Monoclinic PtPdTe4 from first principles

The starting structure is that of PdSe2 (Pbca), with Se replaced by Te and half of the Pd replaced by Pt in one ordered arrangement.

Method
GPAW relaxed the cell in PBEsol, with GPAW's PBE PAW data sets, plane waves to 500 eV, Gaussian smearing of 0.02 eV. A copy was also relaxed with the machine-learned potential PET-MAD-S 1.6.

Computing times, on virtual CPUs of a shared server
Method | k-points | One run
PBEsol (GPAW) | 4×4×4 | 2.5 min on 8 CPUs
r2SCAN+rVV10 (VASP) | 4×4×4 | not given
HSE06 (VASP) | 2×2×2 | not given
PET-MAD-S 1.6 | n/a | under 1 s on 1 CPU
One run is the wall time to compute the 12-atom cell from scratch, at fixed geometry with those k-points, plus any analysis of its bands, orbitals and charges, which differs between methods.

Properties
Property | Method and value
Formation energy (eV/atom) | PBEsol gives −0.318, PET-MAD-S 1.6 gives −0.270
Volume per atom (Å³) | PBEsol gives 23.66, PET-MAD-S 1.6 gives 25.00
Bulk modulus (GPa) | PET-MAD-S 1.6 gives 75

It has no band gap in PBEsol.

Stability
At 0 K, PET-MAD-S 1.6 finds no imaginary vibration at the zone centre.

Structure
The crystal is monoclinic (P21/c). Its primitive cell in extended XYZ format, in Å:
12
Lattice="6.5849 0 -0.0385 0 6.5757 0 -0.0529 0 6.5561" pbc="T T T"
Pd -0.026 3.288 3.278
Pd 0 0 0
Te 4.163 0.888 0.859
Te 0.814 2.436 5.702
Te 2.396 4.176 2.38
Te 5.691 5.724 4.093
Te 0.841 0.852 2.424
Te 4.136 2.4 4.137
Te 5.718 4.139 0.815
Te 2.369 5.688 5.659
Pt 3.266 0 3.259
Pt 3.292 3.288 -0.019